Computed properties of Hf5AlRh4 (P4/mmm)

Hf5AlRh4 was modelled from Hf5TiRh4 (P4/mmm) by replacing Ti by Al.

r2SCAN: meta-GGA DFT (VASP), gave the structure
PET-OMat-S: machine-learned potential, relaxed for itself

Computing times, on virtual CPUs of a shared Intel Xeon server
Method | k-points | One run
r2SCAN (VASP) | 10×10×2 | not given
r2SCAN (GPAW) | 10×10×2 | 3.1 min on 8 CPUs
r2SCAN-L (VASP) | 10×10×2 | not given
PET-OMat-S | n/a | under 1 s on 1 CPU
One run is the wall time to compute the 10-atom cell from scratch, at fixed geometry with those k-points, plus any analysis of its bands, orbitals and charges, which differs between methods.

The density of states is a broadened average over interpolated bands, and can be 20% or more from the value at the Fermi level itself.

The crystal is tetragonal, P4/mmm (No. 123), with a = 3.349 Å, c = 15.485 Å. Its sites are Al 1d (1/2, 1/2, 1/2); Rh 2h (1/2, 1/2, 0.0991), 2h (1/2, 1/2, 0.2995); Hf 1a (0, 0, 0), 2g (0, 0, 0.1982), 2g (0, 0, 0.3945).

At 0 K, PET-OMat-S finds it unstable, with imaginary vibration in a supercell of 40 atoms (down to 50i cm⁻¹).

Property | r2SCAN | PET-OMat-S
Formation energy (eV/atom) | −0.774 | −0.724
Volume per atom (Å³) | 17.37 | 17.68
Bulk modulus (GPa) | n/a | 156
Density of states at E_F (states/eV per atom) | 0.75 | n/a

It has no band gap in r2SCAN, and the states at the Fermi level are mainly Hf d and Rh d.